Relaxed structures: Na2NiGaF7

In Na2NiGaF7, one Na atom in 8 (site 1 of 2) was replaced by Zn, Cd or Pb. All runs used one cell of 44 atoms, in which the atoms and the lattice relaxed.

Na2NiGaF7 (Imma), spin-polarized, not the ground state, relaxed in r2SCAN:
{"group": "Imma", "cell": {"a": 7.117, "b": 10.179, "c": 7.406}, "sites": [["F", "4e", 0, 0.25, 0.1391], ["F", "8h", 0, 0.0882, 0.7278], ["F", "16j", 0.1965, 0.1152, 0.4369], ["Ga", "4b", 0, 0, 0.5], ["Na", "4a", 0, 0, 0], ["Na", "4d", 0.25, 0.25, 0.75], ["Ni", "4c", 0.25, 0.25, 0.25]]}

Na2NiGaF7 (Imma), spin-polarized, not the ground state, relaxed in HSE06:
{"group": "Imma", "cell": {"a": 7.177, "b": 10.252, "c": 7.462}, "sites": [["F", "4e", 0, 0.25, 0.142], ["F", "8h", 0, 0.0881, 0.7263], ["F", "16j", 0.1946, 0.1147, 0.4356], ["Ga", "4b", 0, 0, 0.5], ["Na", "4a", 0, 0, 0], ["Na", "4d", 0.25, 0.25, 0.75], ["Ni", "4c", 0.25, 0.25, 0.25]]}

Zn substituting for Na (site 1 of 2) in Na2NiGaF7 (Imma), 1 in 8, spin-polarized, not the ground state, relaxed in r2SCAN (doubtful: the result may have an error that comes from the set-up or the analysis):
44
Lattice="7.1181 0 0 0 0.0217 -7.3327 0 10.3505 -0.0295" pbc="T T T"
Ga 3.562 5.074 -7.256
Na 0.003 5.346 -7.174
F 2.164 9.056 -6.982
F 4.96 9.056 -6.982
F 2.177 6.264 -6.785
F 4.947 6.264 -6.785
F 0.003 7.604 -6.315
F 0.003 0.812 -5.754
F 3.562 0.871 -5.829
F 3.562 4.258 -5.521
Ni 1.777 7.76 -5.501
Ni 5.347 7.76 -5.501
Na 1.841 2.745 -5.37
Na 5.283 2.745 -5.37
F 0.003 4.336 -5.226
F 3.562 7.86 -4.682
F 1.372 9.229 -4.183
F 5.752 9.229 -4.183
F 1.4 6.469 -4.019
F 5.724 6.469 -4.019
Ga 0.003 0.099 -3.851
Na 3.562 10.213 -3.845
Ga 0.003 5.281 -3.56
Na 3.562 5.301 -3.633
F 1.347 1.365 -3.537
F 5.777 1.365 -3.537
F 1.409 4.142 -3.07
F 5.715 4.142 -3.07
F 3.562 2.623 -2.813
F 0.003 9.769 -1.983
Ni 1.827 2.585 -1.913
Ni 5.297 2.585 -1.913
F 0.003 6.186 -1.867
F 3.562 9.289 -1.809
Na 1.825 7.666 -1.696
Na 5.299 7.666 -1.696
F 3.562 5.982 -1.588
F 0.003 2.372 -1.063
F 2.117 0.976 -0.698
F 5.007 0.976 -0.698
Zn 0.003 0.479 -0.334
F 2.177 3.833 -0.319
F 4.946 3.833 -0.319
Ga 3.562 10.211 -0.135

Zn substituting for Na (site 1 of 2) in Na2NiGaF7 (Imma), 1 in 8, spin-polarized, not the ground state, relaxed in PBEsol (doubtful: the result may have an error that comes from the set-up or the analysis):
44
Lattice="7.111 0 0 0 0.0292 -7.3416 0 10.4159 -0.04" pbc="T T T"
Ga 3.558 5.114 -7.279
Na 0.003 5.402 -7.175
F 2.14 9.138 -6.997
F 4.977 9.138 -6.997
F 2.166 6.307 -6.805
F 4.95 6.307 -6.805
F 0.003 7.676 -6.327
F 0.003 0.823 -5.793
F 3.558 0.892 -5.837
F 3.558 4.275 -5.543
Ni 1.774 7.812 -5.51
Ni 5.343 7.812 -5.51
Na 1.834 2.774 -5.398
Na 5.283 2.774 -5.398
F 0.003 4.349 -5.239
F 3.558 7.934 -4.697
F 1.367 9.299 -4.175
F 5.75 9.299 -4.175
F 1.408 6.505 -4.023
F 5.709 6.505 -4.023
Na 3.558 10.276 -3.864
Ga 0.003 0.104 -3.85
Na 3.558 5.35 -3.66
F 1.343 1.374 -3.555
F 5.774 1.374 -3.555
Ga 0.003 5.311 -3.569
F 1.422 4.159 -3.085
F 5.695 4.159 -3.085
F 3.558 2.594 -2.796
F 0.003 9.843 -1.97
Ni 1.827 2.602 -1.918
Ni 5.29 2.602 -1.918
F 0.003 6.228 -1.872
F 3.558 9.361 -1.811
Na 1.824 7.707 -1.703
Na 5.293 7.707 -1.703
F 3.558 6.028 -1.602
F 0.003 2.388 -1.075
F 2.098 0.985 -0.685
F 5.019 0.985 -0.685
Zn 0.003 0.511 -0.349
F 2.167 3.852 -0.332
F 4.95 3.852 -0.332
Ga 3.558 10.269 -0.13

Cd substituting for Na (site 1 of 2) in Na2NiGaF7 (Imma), 1 in 8, spin-polarized, not the ground state, relaxed in r2SCAN:
{"group": "P2/m", "cell": {"a": 7.484, "b": 7.182, "c": 10.181, "beta": 90.07}, "sites": [["Cd", "1a", 0, 0, 0], ["F", "2m", 0.143, 0, 0.74], ["F", "2m", 0.2713, 0, 0.4184], ["F", "2m", 0.2918, 0, 0.1101], ["F", "2n", 0.226, 0.5, 0.4109], ["F", "2n", 0.2282, 0.5, 0.0846], ["F", "2n", 0.3603, 0.5, 0.7487], ["F", "4o", 0.0586, 0.3111, 0.8782], ["F", "4o", 0.0667, 0.3051, 0.6128], ["F", "4o", 0.4168, 0.1964, 0.8936], ["F", "4o", 0.4433, 0.1953, 0.6182], ["Ga", "1b", 0, 0.5, 0], ["Ga", "1d", 0.5, 0, 0], ["Ga", "1f", 0, 0.5, 0.5], ["Ga", "1g", 0.5, 0, 0.5], ["Na", "1c", 0, 0, 0.5], ["Na", "1e", 0.5, 0.5, 0], ["Na", "1h", 0.5, 0.5, 0.5], ["Na", "4o", 0.2476, 0.252, 0.2558], ["Ni", "4o", 0.2503, 0.2506, 0.7481]]}

Cd substituting for Na (site 1 of 2) in Na2NiGaF7 (Imma), 1 in 8, spin-polarized, not the ground state, relaxed in PBEsol:
{"group": "P2/m", "cell": {"a": 7.476, "b": 7.091, "c": 10.324, "beta": 90.17}, "sites": [["Cd", "1a", 0, 0, 0], ["F", "2m", 0.1391, 0, 0.2315], ["F", "2m", 0.263, 0, 0.9123], ["F", "2m", 0.2722, 0, 0.5871], ["F", "2n", 0.2234, 0.5, 0.9073], ["F", "2n", 0.2298, 0.5, 0.5859], ["F", "2n", 0.3657, 0.5, 0.2514], ["F", "4o", 0.06, 0.3014, 0.3842], ["F", "4o", 0.0701, 0.2979, 0.1089], ["F", "4o", 0.4396, 0.1977, 0.3851], ["F", "4o", 0.4464, 0.1953, 0.1163], ["Ga", "1b", 0, 0.5, 0], ["Ga", "1d", 0.5, 0, 0], ["Ga", "1f", 0, 0.5, 0.5], ["Ga", "1g", 0.5, 0, 0.5], ["Na", "1c", 0, 0, 0.5], ["Na", "1e", 0.5, 0.5, 0], ["Na", "1h", 0.5, 0.5, 0.5], ["Na", "4o", 0.2688, 0.2556, 0.7393], ["Ni", "4o", 0.2517, 0.2508, 0.2504]]}

Pb substituting for Na (site 1 of 2) in Na2NiGaF7 (Imma), 1 in 8, spin-polarized, not the ground state, relaxed in r2SCAN:
{"group": "P2/m", "cell": {"a": 7.541, "b": 7.157, "c": 10.295, "beta": 90.32}, "sites": [["F", "2m", 0.1354, 0, 0.759], ["F", "2m", 0.2691, 0, 0.422], ["F", "2m", 0.2891, 0, 0.1103], ["F", "2n", 0.2275, 0.5, 0.4147], ["F", "2n", 0.2287, 0.5, 0.0863], ["F", "2n", 0.3679, 0.5, 0.7473], ["F", "4o", 0.0588, 0.3082, 0.883], ["F", "4o", 0.0638, 0.3044, 0.613], ["F", "4o", 0.4161, 0.1938, 0.8953], ["F", "4o", 0.4504, 0.1941, 0.6183], ["Ga", "1b", 0, 0.5, 0], ["Ga", "1d", 0.5, 0, 0], ["Ga", "1f", 0, 0.5, 0.5], ["Ga", "1g", 0.5, 0, 0.5], ["Na", "1c", 0, 0, 0.5], ["Na", "1e", 0.5, 0.5, 0], ["Na", "1h", 0.5, 0.5, 0.5], ["Na", "4o", 0.2701, 0.2561, 0.2655], ["Ni", "4o", 0.251, 0.252, 0.7465], ["Pb", "1a", 0, 0, 0]]}

Pb substituting for Na (site 1 of 2) in Na2NiGaF7 (Imma), 1 in 8, spin-polarized, not the ground state, relaxed in PBEsol:
{"group": "P2/m", "cell": {"a": 7.565, "b": 7.161, "c": 10.319, "beta": 90.02}, "sites": [["F", "2m", 0.1389, 0, 0.238], ["F", "2m", 0.271, 0, 0.5804], ["F", "2m", 0.2848, 0, 0.8922], ["F", "2n", 0.2261, 0.5, 0.9128], ["F", "2n", 0.2279, 0.5, 0.5864], ["F", "2n", 0.3647, 0.5, 0.2536], ["F", "4o", 0.0618, 0.3062, 0.1159], ["F", "4o", 0.0631, 0.3029, 0.3864], ["F", "4o", 0.4221, 0.1955, 0.1073], ["F", "4o", 0.447, 0.1957, 0.3822], ["Ga", "1b", 0, 0.5, 0], ["Ga", "1d", 0.5, 0, 0], ["Ga", "1f", 0, 0.5, 0.5], ["Ga", "1g", 0.5, 0, 0.5], ["Na", "1c", 0, 0, 0.5], ["Na", "1e", 0.5, 0.5, 0], ["Na", "1h", 0.5, 0.5, 0.5], ["Na", "4o", 0.2713, 0.2553, 0.735], ["Ni", "4o", 0.2512, 0.252, 0.2531], ["Pb", "1a", 0, 0, 0]]}

Pb substituting for Na (site 1 of 2) in Na2NiGaF7 (Imma), 1 in 8, spin-polarized, not the ground state, relaxed in HSE06:
{"group": "P2/m", "cell": {"a": 7.602, "b": 7.235, "c": 10.362, "beta": 90.62}, "sites": [["F", "2m", 0.1398, 0, 0.7598], ["F", "2m", 0.2708, 0, 0.421], ["F", "2m", 0.2891, 0, 0.1058], ["F", "2n", 0.2243, 0.5, 0.4132], ["F", "2n", 0.2283, 0.5, 0.0905], ["F", "2n", 0.3649, 0.5, 0.7476], ["F", "4o", 0.0645, 0.3093, 0.8844], ["F", "4o", 0.069, 0.3064, 0.6114], ["F", "4o", 0.4198, 0.1916, 0.8934], ["F", "4o", 0.4488, 0.1923, 0.6178], ["Ga", "1b", 0, 0.5, 0], ["Ga", "1d", 0.5, 0, 0], ["Ga", "1f", 0, 0.5, 0.5], ["Ga", "1g", 0.5, 0, 0.5], ["Na", "1c", 0, 0, 0.5], ["Na", "1e", 0.5, 0.5, 0], ["Na", "1h", 0.5, 0.5, 0.5], ["Na", "4o", 0.2733, 0.2576, 0.2638], ["Ni", "4o", 0.2516, 0.2521, 0.747], ["Pb", "1a", 0, 0, 0]]}
